Relaxed structures: WNi2

Biaxial strain was applied to WNi2 in the (001) plane. Positive strain is tensile. Indices refer to the conventional cell of the ordered crystal (Cmcm). On the hexagonal axes of the simpler crystal in which Ni and W aren't told apart, (001) is of the type {0001}. The atoms and the rest of the lattice relaxed, so that the only stress is the imposed one.

WNi2 (Cmcm), -2% biaxial strain in the (001) plane, relaxed in r2SCAN (VASP):
{"group": "Cmcm", "cell": {"a": 2.552, "b": 13.161, "c": 4.227}, "sites": [["Ni", "4c", 0, 0.2185, 0.25], ["Ni", "4c", 0, 0.4468, 0.75], ["W", "4c", 0, 0.1134, 0.75]]}

WNi2 (Cmcm), -2% biaxial strain in the (001) plane, relaxed in PBEsol (VASP):
{"group": "Cmcm", "cell": {"a": 2.547, "b": 13.11, "c": 4.208}, "sites": [["Ni", "4c", 0, 0.2186, 0.25], ["Ni", "4c", 0, 0.4466, 0.75], ["W", "4c", 0, 0.1134, 0.75]]}

WNi2 (Cmcm), -1% biaxial strain in the (001) plane, relaxed in r2SCAN (VASP):
{"group": "Cmcm", "cell": {"a": 2.578, "b": 13.295, "c": 4.199}, "sites": [["Ni", "4c", 0, 0.2189, 0.25], ["Ni", "4c", 0, 0.447, 0.75], ["W", "4c", 0, 0.1133, 0.75]]}

WNi2 (Cmcm), -1% biaxial strain in the (001) plane, relaxed in PBEsol (VASP):
{"group": "Cmcm", "cell": {"a": 2.573, "b": 13.244, "c": 4.179}, "sites": [["Ni", "4c", 0, 0.219, 0.25], ["Ni", "4c", 0, 0.4469, 0.75], ["W", "4c", 0, 0.1133, 0.75]]}

WNi2 (Cmcm), +1% biaxial strain in the (001) plane, relaxed in r2SCAN (VASP):
{"group": "Cmcm", "cell": {"a": 2.63, "b": 13.564, "c": 4.144}, "sites": [["Ni", "4c", 0, 0.2196, 0.25], ["Ni", "4c", 0, 0.4475, 0.75], ["W", "4c", 0, 0.1132, 0.75]]}

WNi2 (Cmcm), +1% biaxial strain in the (001) plane, relaxed in PBEsol (VASP):
{"group": "Cmcm", "cell": {"a": 2.625, "b": 13.512, "c": 4.124}, "sites": [["Ni", "4c", 0, 0.2198, 0.25], ["Ni", "4c", 0, 0.4474, 0.75], ["W", "4c", 0, 0.1131, 0.75]]}

WNi2 (Cmcm), +2% biaxial strain in the (001) plane, relaxed in r2SCAN (VASP):
{"group": "Cmcm", "cell": {"a": 2.656, "b": 13.698, "c": 4.116}, "sites": [["Ni", "4c", 0, 0.2201, 0.25], ["Ni", "4c", 0, 0.4477, 0.75], ["W", "4c", 0, 0.1131, 0.75]]}

WNi2 (Cmcm), +2% biaxial strain in the (001) plane, relaxed in PBEsol (VASP):
{"group": "Cmcm", "cell": {"a": 2.651, "b": 13.645, "c": 4.096}, "sites": [["Ni", "4c", 0, 0.2203, 0.25], ["Ni", "4c", 0, 0.4476, 0.75], ["W", "4c", 0, 0.113, 0.75]]}

WNi2 (Cmcm), +2% biaxial strain in the (001) plane, other dimensions held, relaxed in r2SCAN (VASP):
{"group": "Cmcm", "cell": {"a": 2.656, "b": 13.698, "c": 4.171}, "sites": [["Ni", "4c", 0, 0.2198, 0.25], ["Ni", "4c", 0, 0.4477, 0.75], ["W", "4c", 0, 0.1132, 0.75]]}

WNi2 (Cmcm), +2% biaxial strain in the (001) plane, other dimensions held, relaxed in PBEsol (VASP):
{"group": "Cmcm", "cell": {"a": 2.651, "b": 13.645, "c": 4.151}, "sites": [["Ni", "4c", 0, 0.22, 0.25], ["Ni", "4c", 0, 0.4476, 0.75], ["W", "4c", 0, 0.1131, 0.75]]}
